Relaxed structures: HfZrSe2Te2

In HfZrSe2Te2, a fraction x of the Se atoms was replaced by S. Every composition used one cell of 12 atoms with 4 of these sites, and the atoms and the lattice relaxed.

Hf2Zr2Se3STe4 (Cm), relaxed in rev-vdW-DF2 (VASP):
{"group": "Cm", "cell": {"a": 26.565, "b": 3.811, "c": 6.583, "beta": 104.31}, "sites": [["Hf", "2a", 0.2495, 0, 0.25], ["Hf", "2a", 0.2501, 0.5, 0.7504], ["S", "2a", 0.0556, 0, 0.3887], ["Se", "2a", 0.0626, 0.5, 0.8956], ["Se", "2a", 0.4392, 0, 0.1049], ["Se", "2a", 0.4403, 0.5, 0.6073], ["Te", "2a", 0.1781, 0.5, 0.3462], ["Te", "2a", 0.1785, 0, 0.8446], ["Te", "2a", 0.3212, 0.5, 0.1553], ["Te", "2a", 0.3214, 0, 0.6542], ["Zr", "2a", 0.0015, 0, 0.0044], ["Zr", "2a", 0.0021, 0.5, 0.4983]]}

HfZrSeSTe2 (C2/m), relaxed in rev-vdW-DF2 (VASP):
{"group": "C2/m", "cell": {"a": 26.464, "b": 3.79, "c": 6.548, "beta": 104.2}, "sites": [["Hf", "4i", 0.2494, 0, 0.2496], ["S", "4i", 0.0544, 0, 0.3867], ["Se", "4i", 0.0625, 0.5, 0.8961], ["Te", "4i", 0.1775, 0.5, 0.3466], ["Te", "4i", 0.1782, 0, 0.8438], ["Zr", "2a", 0, 0, 0], ["Zr", "2d", 0, 0.5, 0.5]]}

Hf2Zr2SeS3Te4 (Cm), relaxed in rev-vdW-DF2 (VASP):
{"group": "Cm", "cell": {"a": 26.293, "b": 3.774, "c": 6.519, "beta": 104.32}, "sites": [["Hf", "2a", 0.2491, 0, 0.2489], ["Hf", "2a", 0.2497, 0.5, 0.7493], ["S", "2a", 0.0567, 0, 0.3896], ["S", "2a", 0.0578, 0.5, 0.8921], ["S", "2a", 0.446, 0.5, 0.6129], ["Se", "2a", 0.4389, 0, 0.1058], ["Te", "2a", 0.1763, 0.5, 0.3437], ["Te", "2a", 0.1765, 0, 0.8425], ["Te", "2a", 0.3222, 0.5, 0.156], ["Te", "2a", 0.3226, 0, 0.6543], ["Zr", "2a", 0.0018, 0.5, 0.5053], ["Zr", "2a", 0.0025, 0, 0.9998]]}
